Crystal record: TiZr5C3 (R3)

This crystal was modelled from TiTa5C3 (R3; itself made from Ta2C by substitution) by replacing Ta by Zr.

The geometry is from r2SCAN (500 eV cutoff) under symmetry constraints. Values from the hybrid HSE06 and PBEsol follow a separate relaxation.

Computing times, on virtual CPUs of a shared AMD EPYC server
Method | k-points | One run
r2SCAN | 7×7×7 | 90 s on 1 CPU
PBEsol | 7×7×7 | 62 s on 1 CPU
r2SCAN+SOC | 7×7×7 | 3.5 min on 6 CPUs
HSE06 | 7×7×7 | 91 s on 6 CPUs
PBEsol+DMFT (w2dynamics) | 8×8×8 | not given
One run is the wall time to compute the 9-atom cell from scratch, at fixed geometry with those k-points, plus any analysis of its bands, orbitals and charges, which differs between methods. DMFT's k-points and times are for primitive cells, which can have fewer atoms, and one run covers its bands and all the iterations of its loop.

The formation energy's elemental references include diamond-cubic C. The resistivity is only the part that phonons cause in a perfect, ordered crystal, by the Boltzmann equation with harmonic phonons and no thermal expansion. In tests, half of 74 compounds measured 1.1 to 2 times r2SCAN's value, or 1.2 to 2.1 times PBEsol's, in part from their defects. A quarter measured more, carbides often several times as much, and a few about a third less than was computed. The mean over directions is the inverse of the mean conductivity, and is near a polycrystal's value. HSE06 tends to make a metal's bands too wide and its moments too large, so a GGA is often nearer to measurement.

The crystal is trigonal (R3). Its primitive cell in POSCAR format:
TiZr5C3
1.0
2.847 1.6437 5.3841
-2.847 1.6437 5.3841
0 -3.2874 5.3841
C Ti Zr
3 1 5
Direct
0.3377 0.6657 0.9906
0.9906 0.3377 0.6657
0.6657 0.9906 0.3377
0.5971 0.5971 0.5971
0.0834 0.7425 0.4087
0.2539 0.2539 0.2539
0.7425 0.4087 0.0834
0.9205 0.9205 0.9205
0.4087 0.0834 0.7425

Property | r2SCAN | HSE06 | PBEsol
Formation energy (eV/atom) | −0.713 | −0.705 | −0.632
Volume per atom (Å³) | 16.80 | 16.63 | 16.27
Resistivity from phonons at 300 K (mean over directions), in μΩ cm | 38.8 | n/a | 42.3
Bulk modulus (GPa) | n/a | n/a | 120

It has no band gap in r2SCAN, and the states at the Fermi level are mainly Zr d. It has none in HSE06 either. Dynamical mean-field theory (PBEsol+DMFT in w2dynamics; U = 3.7 eV and J = 0.57 eV on Ti d) describes the paramagnet at 600 K. Such results depend on U and J. The paramagnet is a Fermi liquid. It has a mass enhancement of 1.0 and no large unscreened d moment.

At 0 K, r2SCAN finds no imaginary vibration in a supercell of 72 atoms.